Monoclinic Cu4AlGaS6 from first principles

Cu4AlGaS6 was derived from Cu2AlS3 (Imm2) by replacing 50% of the Al by Ga in an ordered pattern.

Method
Our DFT code relaxed the cell in r2SCAN, with our DFT code's soft PAW datasets, plane waves to 500 eV, Gaussian smearing of 0.1 eV. A copy was also relaxed with the hybrid HSE06 (our DFT code) and PBEsol (our DFT code).

Computing times, on virtual CPUs of a shared AMD EPYC server
Method | k-points | One run
r2SCAN (our DFT code) | 6×6×6 | 2.6 min on 1 CPU
PBEsol (our DFT code) | 6×6×6 | 1.7 min on 1 CPU
MS0 (VASP) | 6×6×6 | not given
r2SCAN+SOC (our DFT code) | 6×6×6 | 2.7 min on 16 CPUs
HSE06 (our DFT code) | 6×6×6 | 1.7 min on 8 CPUs
One run is the wall time to compute the 12-atom cell from scratch, at fixed geometry with those k-points, plus any analysis of its bands, orbitals and charges, which differs between methods.

The formation energy's elemental references include the S8 molecule. HSE06 tends to make a metal's bands too wide and its moments too large, so a GGA is often nearer to measurement. The density of states is a broadened average over interpolated bands, and can be 20% or more from the value at the Fermi level itself.

Structure
Monoclinic, Cm (No. 8), with a = 6.467 Å, b = 11.164 Å, c = 6.466 Å, β = 111.1°
Ga 2a (0.990, 0, 0.009)
Al 2a (0.493, 0, 0.508)
S 2a (0.373, 0, 0.129), 2a (0.871, 0, 0.626), 4b (0.372, 0.3310, 0.128), 4b (0.374, 0.1667, 0.626)
Cu 4b (0.000, 0.1697, 0.501), 4b (0.499, 0.1694, 0.000)

Stability
At 0 K, r2SCAN finds no imaginary vibration at the zone centre.

Properties
Property | Method and value
Formation energy (eV/atom) | r2SCAN gives −0.684, HSE06 gives −0.605, PBEsol gives −0.575
Volume per atom (Å³) | r2SCAN gives 18.15, HSE06 gives 18.47, PBEsol gives 17.77
Bulk modulus (GPa) | PBEsol gives 91
Density of states within 0.4 eV of E_F (states/eV per atom) | r2SCAN gives 0.51, HSE06 gives 0.39, PBEsol gives 0.49
Shear modulus (GPa) | PBEsol gives 30
Debye temperature from elasticity (K) | PBEsol gives 342

It has no band gap in r2SCAN, and the states at the Fermi level are mainly S p and Cu d. It has none in HSE06 either.